Relaxed structures: NbVAu2

Biaxial strain was applied to NbVAu2 in the (110) plane. Positive strain is tensile. Indices refer to the conventional cell of the ordered crystal (P4/mmm). On the tetragonal axes of the simpler crystal in which V and Nb aren't told apart, (110) is of the type {100}. The atoms and the rest of the lattice relaxed, so that the only stress is the imposed one.

NbVAu2 (P4/mmm), relaxed in PBEsol (our DFT code):
{"group": "P4/mmm", "cell": {"a": 3.886, "c": 4.212}, "sites": [["Au", "2e", 0, 0.5, 0.5], ["Nb", "1c", 0.5, 0.5, 0], ["V", "1a", 0, 0, 0]]}

NbVAu2 (P4/mmm), relaxed in optPBE-vdW (VASP):
{"group": "P4/mmm", "cell": {"a": 3.99, "c": 4.209}, "sites": [["Au", "2e", 0, 0.5, 0.5], ["Nb", "1c", 0.5, 0.5, 0], ["V", "1a", 0, 0, 0]]}

NbVAu2 (P4/mmm), relaxed in optB88-vdW (VASP):
{"group": "P4/mmm", "cell": {"a": 3.967, "c": 4.229}, "sites": [["Au", "2e", 0, 0.5, 0.5], ["Nb", "1c", 0.5, 0.5, 0], ["V", "1a", 0, 0, 0]]}

NbVAu2 (P4/mmm), relaxed in HSE03 (our DFT code):
{"group": "P4/mmm", "cell": {"a": 3.967, "c": 4.141}, "sites": [["Au", "2e", 0, 0.5, 0.5], ["Nb", "1c", 0.5, 0.5, 0], ["V", "1a", 0, 0, 0]]}

NbVAu2 (P4/mmm), -1.5% biaxial strain in the (110) plane, relaxed in r2SCAN (our DFT code):
{"group": "Cmmm", "cell": {"a": 5.501, "b": 5.691, "c": 4.12}, "sites": [["Au", "4f", 0.25, 0.25, 0.5], ["Nb", "2b", 0, 0.5, 0], ["V", "2a", 0, 0, 0]]}

NbVAu2 (P4/mmm), -1.5% biaxial strain in the (110) plane, relaxed in PBEsol (our DFT code):
{"group": "Cmmm", "cell": {"a": 5.413, "b": 5.606, "c": 4.149}, "sites": [["Au", "4f", 0.25, 0.25, 0.5], ["Nb", "2b", 0, 0.5, 0], ["V", "2a", 0, 0, 0]]}

NbVAu2 (P4/mmm), -1.5% biaxial strain in the (110) plane, relaxed in optPBE-vdW (VASP):
{"group": "Cmmm", "cell": {"a": 5.554, "b": 5.747, "c": 4.151}, "sites": [["Au", "4f", 0.25, 0.25, 0.5], ["Nb", "2b", 0, 0.5, 0], ["V", "2a", 0, 0, 0]]}

NbVAu2 (P4/mmm), -1.5% biaxial strain in the (110) plane, relaxed in HSE06 (our DFT code):
{"group": "Cmmm", "cell": {"a": 5.523, "b": 5.711, "c": 4.075}, "sites": [["Au", "4f", 0.25, 0.25, 0.5], ["Nb", "2b", 0, 0.5, 0], ["V", "2a", 0, 0, 0]]}

NbVAu2 (P4/mmm), -1.5% biaxial strain in the (110) plane, relaxed in HSE03 (our DFT code):
{"group": "Cmmm", "cell": {"a": 5.525, "b": 5.717, "c": 4.079}, "sites": [["Au", "4f", 0.25, 0.25, 0.5], ["Nb", "2b", 0, 0.5, 0], ["V", "2a", 0, 0, 0]]}

NbVAu2 (P4/mmm), -0.75% biaxial strain in the (110) plane, relaxed in r2SCAN (our DFT code):
{"group": "Cmmm", "cell": {"a": 5.543, "b": 5.647, "c": 4.151}, "sites": [["Au", "4f", 0.25, 0.25, 0.5], ["Nb", "2b", 0, 0.5, 0], ["V", "2a", 0, 0, 0]]}

NbVAu2 (P4/mmm), -0.75% biaxial strain in the (110) plane, relaxed in PBEsol (our DFT code):
{"group": "Cmmm", "cell": {"a": 5.455, "b": 5.543, "c": 4.18}, "sites": [["Au", "4f", 0.25, 0.25, 0.5], ["Nb", "2b", 0, 0.5, 0], ["V", "2a", 0, 0, 0]]}

NbVAu2 (P4/mmm), -0.75% biaxial strain in the (110) plane, relaxed in optPBE-vdW (VASP):
{"group": "Cmmm", "cell": {"a": 5.596, "b": 5.697, "c": 4.183}, "sites": [["Au", "4f", 0.25, 0.25, 0.5], ["Nb", "2b", 0, 0.5, 0], ["V", "2a", 0, 0, 0]]}

NbVAu2 (P4/mmm), -0.75% biaxial strain in the (110) plane, relaxed in HSE06 (our DFT code):
{"group": "Cmmm", "cell": {"a": 5.565, "b": 5.673, "c": 4.106}, "sites": [["Au", "4f", 0.25, 0.25, 0.5], ["Nb", "2b", 0, 0.5, 0], ["V", "2a", 0, 0, 0]]}

NbVAu2 (P4/mmm), -0.75% biaxial strain in the (110) plane, relaxed in HSE03 (our DFT code):
{"group": "Cmmm", "cell": {"a": 5.568, "b": 5.677, "c": 4.11}, "sites": [["Au", "4f", 0.25, 0.25, 0.5], ["Nb", "2b", 0, 0.5, 0], ["V", "2a", 0, 0, 0]]}

NbVAu2 (P4/mmm), +0.75% biaxial strain in the (110) plane, relaxed in r2SCAN (our DFT code):
{"group": "Cmmm", "cell": {"a": 5.527, "b": 5.627, "c": 4.214}, "sites": [["Au", "4f", 0.25, 0.25, 0.5], ["Nb", "2b", 0, 0.5, 0], ["V", "2a", 0, 0, 0]]}

NbVAu2 (P4/mmm), +0.75% biaxial strain in the (110) plane, relaxed in PBEsol (our DFT code):
{"group": "Cmmm", "cell": {"a": 5.457, "b": 5.537, "c": 4.243}, "sites": [["Au", "4f", 0.25, 0.25, 0.5], ["Nb", "2b", 0, 0.5, 0], ["V", "2a", 0, 0, 0]]}

NbVAu2 (P4/mmm), +0.75% biaxial strain in the (110) plane, relaxed in optPBE-vdW (VASP):
{"group": "Cmmm", "cell": {"a": 5.586, "b": 5.681, "c": 4.246}, "sites": [["Au", "4f", 0.25, 0.25, 0.5], ["Nb", "2b", 0, 0.5, 0], ["V", "2a", 0, 0, 0]]}

NbVAu2 (P4/mmm), +0.75% biaxial strain in the (110) plane, relaxed in HSE06 (our DFT code):
{"group": "Cmmm", "cell": {"a": 5.537, "b": 5.649, "c": 4.168}, "sites": [["Au", "4f", 0.25, 0.25, 0.5], ["Nb", "2b", 0, 0.5, 0], ["V", "2a", 0, 0, 0]]}

NbVAu2 (P4/mmm), +0.75% biaxial strain in the (110) plane, relaxed in HSE03 (our DFT code):
{"group": "Cmmm", "cell": {"a": 5.537, "b": 5.652, "c": 4.172}, "sites": [["Au", "4f", 0.25, 0.25, 0.5], ["Nb", "2b", 0, 0.5, 0], ["V", "2a", 0, 0, 0]]}

NbVAu2 (P4/mmm), +1.5% biaxial strain in the (110) plane, relaxed in r2SCAN (our DFT code):
{"group": "Cmmm", "cell": {"a": 5.488, "b": 5.669, "c": 4.245}, "sites": [["Au", "4f", 0.25, 0.25, 0.5], ["Nb", "2b", 0, 0.5, 0], ["V", "2a", 0, 0, 0]]}

NbVAu2 (P4/mmm), +1.5% biaxial strain in the (110) plane, relaxed in PBEsol (our DFT code):
{"group": "Cmmm", "cell": {"a": 5.423, "b": 5.578, "c": 4.275}, "sites": [["Au", "4f", 0.25, 0.25, 0.5], ["Nb", "2b", 0, 0.5, 0], ["V", "2a", 0, 0, 0]]}

NbVAu2 (P4/mmm), +1.5% biaxial strain in the (110) plane, relaxed in optPBE-vdW (VASP):
{"group": "Cmmm", "cell": {"a": 5.549, "b": 5.723, "c": 4.277}, "sites": [["Au", "4f", 0.25, 0.25, 0.5], ["Nb", "2b", 0, 0.5, 0], ["V", "2a", 0, 0, 0]]}

NbVAu2 (P4/mmm), +1.5% biaxial strain in the (110) plane, relaxed in optB88-vdW (VASP):
{"group": "Cmmm", "cell": {"a": 5.525, "b": 5.698, "c": 4.287}, "sites": [["Au", "4f", 0.25, 0.25, 0.5], ["Nb", "2b", 0, 0.5, 0], ["V", "2a", 0, 0, 0]]}

NbVAu2 (P4/mmm), +1.5% biaxial strain in the (110) plane, relaxed in HSE06 (our DFT code):
{"group": "Cmmm", "cell": {"a": 5.501, "b": 5.691, "c": 4.199}, "sites": [["Au", "4f", 0.25, 0.25, 0.5], ["Nb", "2b", 0, 0.5, 0], ["V", "2a", 0, 0, 0]]}

NbVAu2 (P4/mmm), +1.5% biaxial strain in the (110) plane, relaxed in HSE03 (our DFT code):
{"group": "Cmmm", "cell": {"a": 5.501, "b": 5.694, "c": 4.203}, "sites": [["Au", "4f", 0.25, 0.25, 0.5], ["Nb", "2b", 0, 0.5, 0], ["V", "2a", 0, 0, 0]]}

NbVAu2 (P4/mmm), +1.5% biaxial strain in the (110) plane, other dimensions held, relaxed in r2SCAN (our DFT code):
{"group": "Cmmm", "cell": {"a": 5.585, "b": 5.669, "c": 4.245}, "sites": [["Au", "4f", 0.25, 0.25, 0.5], ["Nb", "2b", 0, 0.5, 0], ["V", "2a", 0, 0, 0]]}

NbVAu2 (P4/mmm), +1.5% biaxial strain in the (110) plane, other dimensions held, relaxed in PBEsol (our DFT code):
{"group": "Cmmm", "cell": {"a": 5.496, "b": 5.578, "c": 4.275}, "sites": [["Au", "4f", 0.25, 0.25, 0.5], ["Nb", "2b", 0, 0.5, 0], ["V", "2a", 0, 0, 0]]}

NbVAu2 (P4/mmm), +1.5% biaxial strain in the (110) plane, other dimensions held, relaxed in optPBE-vdW (VASP):
{"group": "Cmmm", "cell": {"a": 5.639, "b": 5.723, "c": 4.277}, "sites": [["Au", "4f", 0.25, 0.25, 0.5], ["Nb", "2b", 0, 0.5, 0], ["V", "2a", 0, 0, 0]]}

NbVAu2 (P4/mmm), +1.5% biaxial strain in the (110) plane, other dimensions held, relaxed in HSE06 (our DFT code):
{"group": "Cmmm", "cell": {"a": 5.607, "b": 5.691, "c": 4.199}, "sites": [["Au", "4f", 0.25, 0.25, 0.5], ["Nb", "2b", 0, 0.5, 0], ["V", "2a", 0, 0, 0]]}

NbVAu2 (P4/mmm), +1.5% biaxial strain in the (110) plane, other dimensions held, relaxed in HSE03 (our DFT code):
{"group": "Cmmm", "cell": {"a": 5.61, "b": 5.694, "c": 4.203}, "sites": [["Au", "4f", 0.25, 0.25, 0.5], ["Nb", "2b", 0, 0.5, 0], ["V", "2a", 0, 0, 0]]}
